Relaxed structures: TaSe2

In TaSe2, a fraction x of the Ta atoms was replaced by Nb. Every composition used one cell of 12 atoms with 4 of these sites, and the atoms and the lattice relaxed.

TaSe2 (R3m), relaxed in vdW-DF3-opt2 (Quantum ESPRESSO):
{"group": "R3m", "cell": {"a": 3.442, "c": 19.199}, "sites": [["Se", "3a", 0, 0, 0.2459], ["Se", "3a", 0, 0, 0.4209], ["Ta", "3a", 0, 0, 0.9999]]}

TaSe2 (R3m), relaxed in optB88-vdW (VASP):
{"group": "R3m", "cell": {"a": 3.474, "c": 19.475}, "sites": [["Se", "3a", 0, 0, 0.5801], ["Se", "3a", 0, 0, 0.753], ["Ta", "3a", 0, 0, 0]]}

TaSe2 (R3m), relaxed in r2SCAN+rVV10 (our DFT code):
{"group": "R3m", "cell": {"a": 3.451, "c": 19.382}, "sites": [["Se", "3a", 0, 0, 0.2477], ["Se", "3a", 0, 0, 0.4191], ["Ta", "3a", 0, 0, 0]]}

Ta3NbSe8 (R3m), relaxed in rVV10 (our DFT code):
{"group": "R3m", "cell": {"a": 7.005, "c": 19.394}, "sites": [["Nb", "3a", 0, 0, 0.9999], ["Se", "3a", 0, 0, 0.2496], ["Se", "3a", 0, 0, 0.4173], ["Se", "9b", 0.1673, 0.3345, 0.5785], ["Se", "9b", 0.1674, 0.3348, 0.755], ["Ta", "9b", 0.1739, 0.3477, 0.3333]]}

Ta3NbSe8 (R3m), relaxed in vdW-DF3-opt2 (Quantum ESPRESSO):
{"group": "R3m", "cell": {"a": 6.892, "c": 19.146}, "sites": [["Nb", "3a", 0, 0, 0.0001], ["Se", "3a", 0, 0, 0.5818], ["Se", "3a", 0, 0, 0.7513], ["Se", "9b", 0.0008, 0.5004, 0.7552], ["Se", "9b", 0.001, 0.5005, 0.578], ["Ta", "9b", 0.0119, 0.5059, 0.0001]]}

Ta3NbSe8 (R3m), relaxed in HSE06+D3(BJ) (our DFT code):
{"group": "R3m", "cell": {"a": 6.793, "c": 18.433}, "sites": [["Nb", "3a", 0, 0, 0.9999], ["Se", "3a", 0, 0, 0.2478], ["Se", "3a", 0, 0, 0.4192], ["Se", "9b", 0.1684, 0.3368, 0.5754], ["Se", "9b", 0.1686, 0.3371, 0.7582], ["Ta", "9b", 0.1752, 0.3504, 0.3332]]}

TaNb3Se8 (R3m), relaxed in rVV10 (our DFT code) (doubtful: two programs disagree under rVV10):
{"group": "R3m", "cell": {"a": 7.013, "c": 19.321}, "sites": [["Nb", "9b", 0.0115, 0.5058, 0.4999], ["Se", "3a", 0, 0, 0.743], ["Se", "3a", 0, 0, 0.9239], ["Se", "9b", 0.0003, 0.5001, 0.92], ["Se", "9b", 0.0003, 0.5002, 0.7469], ["Ta", "3a", 0, 0, 0.4999]]}

TaNb3Se8 (R3m), relaxed in vdW-DF3-opt2 (Quantum ESPRESSO):
{"group": "R3m", "cell": {"a": 6.895, "c": 19.072}, "sites": [["Nb", "9b", 0.0091, 0.5046, 0.4999], ["Se", "3a", 0, 0, 0.743], ["Se", "3a", 0, 0, 0.9239], ["Se", "9b", 0.0001, 0.5, 0.9207], ["Se", "9b", 0.0002, 0.5001, 0.7462], ["Ta", "3a", 0, 0, 0.4998]]}

TaNb3Se8 (R3m), relaxed in HSE06+D3(BJ) (our DFT code):
{"group": "R3m", "cell": {"a": 6.802, "c": 18.323}, "sites": [["Nb", "9b", 0.1744, 0.3489, 0.8335], ["Se", "3a", 0, 0, 0.0722], ["Se", "3a", 0, 0, 0.2608], ["Se", "9b", 0.1676, 0.3352, 0.411], ["Se", "9b", 0.1677, 0.3354, 0.5887], ["Ta", "3a", 0, 0, 0.5003]]}

NbSe2 (R3m), relaxed in vdW-DF3-opt2 (Quantum ESPRESSO):
{"group": "R3m", "cell": {"a": 3.446, "c": 19.042}, "sites": [["Nb", "3a", 0, 0, 0.0001], ["Se", "3a", 0, 0, 0.5782], ["Se", "3a", 0, 0, 0.7549]]}

NbSe2 (R3m), relaxed in optB88-vdW (VASP):
{"group": "R3m", "cell": {"a": 3.476, "c": 19.295}, "sites": [["Nb", "3a", 0, 0, 0.0001], ["Se", "3a", 0, 0, 0.5792], ["Se", "3a", 0, 0, 0.7539]]}
